Computed properties of DyRu2Pb2 (I4/mmm)

DyRu2Pb2 was derived from DyRu2Si2 (I4/mmm) by replacing Si by Pb.

Method
PBEsol: plane-wave DFT (VASP), gave the structure
PET-OMat-S: machine-learned potential, relaxed for itself

Computing times, on virtual CPUs of a shared Intel Xeon server
Method | k-points | One run
PBEsol (VASP) | 9×9×9 | not given
PET-OMat-S | n/a | under 1 s on 1 CPU
PBEsol+DMFT (w2dynamics) | 10×10×10 | 6.4 min on 8 CPUs
One run is the wall time to compute the 5-atom cell from scratch, at fixed geometry with those k-points, plus any analysis of its bands, orbitals and charges, which differs between methods. DMFT's k-points and times are for primitive cells, which can have fewer atoms, and one run covers its bands and all the iterations of its loop.

A machine-learned potential finds that this structure, once disturbed, distorts and gains at least 194 meV per atom. PBEsol: Without U the 4f levels lie too near the Fermi level. The density of states is a broadened average over interpolated bands, and can be 20% or more from the value at the Fermi level itself. The spins were started parallel, and another order may lie lower.

Structure
The crystal is tetragonal (I4/mmm). Its primitive cell in fractional coordinates:
a, b, c = 4.521, 4.521, 6.363 Å; α, β, γ = 110.81°, 69.19°, 90°
Pb 0.3696 0.6304 0.2608
Pb 0.6304 0.3696 0.7392
Ru 0.75 0.75 0.5
Ru 0.25 0.25 0.5
Dy 0 0 0

Stability
At 0 K, PET-OMat-S finds it unstable, with imaginary vibration at the zone centre (down to 44i cm⁻¹). In PBEsol it is unstable against its elements.

Properties
Method | Formation energy (eV/atom) | Spin moment per atom (μB) | Volume per atom (Å³) | Density of states at E_F (states/eV per atom)
PBEsol | 0.194 | 0.93 | 22.49 | 1.99
PET-OMat-S | 0.251 | n/a | 23.15 | n/a

It has no band gap in PBEsol, and the states at the Fermi level are mainly Dy f and Ru d. OFR2 in the program VASP has no result, as it failed a test of convergence. Dynamical mean-field theory (PBEsol+DMFT in w2dynamics; U = 4.7 eV and J = 0.62 eV on Ru d; no 4f states) describes the paramagnet at 600 K. Such results depend on U and J. The paramagnet is a Fermi liquid. It has a mass enhancement of 1.2 and no large unscreened d moment.